Computed properties of TaNb5S6 (P-31m)

This crystal was derived from NbS (P63/mmc) by replacing 16.7% of the Nb by Ta in an ordered pattern.

Our DFT code relaxed the cell in r2SCAN, with our DFT code's soft PAW datasets, plane waves to 500 eV, Gaussian smearing of 0.1 eV. A copy was also relaxed with the hybrid HSE06 (our DFT code), PBEsol (our DFT code) and the machine-learned potential PET-OMat-S.

Computing times, on virtual CPUs of a shared AMD EPYC server
Method | k-points | One run
r2SCAN (our DFT code) | 6×6×5 | 45 s on 1 CPU
PBEsol (our DFT code) | 6×6×5 | 28 s on 1 CPU
rSCAN (Quantum ESPRESSO) | 6×6×5 | not given
HSE06 (our DFT code) | 6×6×5 | 61 s on 6 CPUs
PET-OMat-S | n/a | under 1 s on 1 CPU
One run is the wall time to compute the 12-atom cell from scratch, at fixed geometry with those k-points, plus any analysis of its bands, orbitals and charges, which differs between methods.

The formation energy's elemental references include the S8 molecule. HSE06 tends to make a metal's bands too wide and its moments too large, so a GGA is often nearer to measurement. The density of states is a broadened average over interpolated bands, and can be 20% or more from the value at the Fermi level itself.

The crystal is trigonal (P-31m). Its primitive cell in POSCAR format:
TaNb5S6
1.0
-4.9325 2.8478 0
-4.9325 -2.8478 0
0 0 6.6399
S Ta Nb
6 1 5
Direct
0.3318 0.6682 0.2491
0.6682 0 0.2491
0 0.3318 0.2491
0 0.6682 0.7509
0.3318 0 0.7509
0.6682 0.3318 0.7509
0 0 0
0.3333 0.3333 0
0.6667 0.6667 0
0 0 0.5
0.3333 0.3333 0.5
0.6667 0.6667 0.5

Property | r2SCAN | HSE06 | PBEsol | PET-OMat-S
Formation energy (eV/atom) | −1.053 | −1.040 | −1.089 | −0.868
Volume per atom (Å³) | 15.54 | 15.22 | 15.09 | 15.63
Bulk modulus (GPa) | n/a | 204 | 203 | 175
Density of states within 0.4 eV of E_F (states/eV per atom) | 0.59 | 0.49 | 0.59 | n/a
Shear modulus (GPa) | n/a | 119 | n/a | 101
Debye temperature from elasticity (K) | n/a | 527 | n/a | 488

It has no band gap in r2SCAN, and the states at the Fermi level are mainly Nb d. It has none in HSE06 either.

At 0 K, r2SCAN finds no imaginary vibration at the zone centre.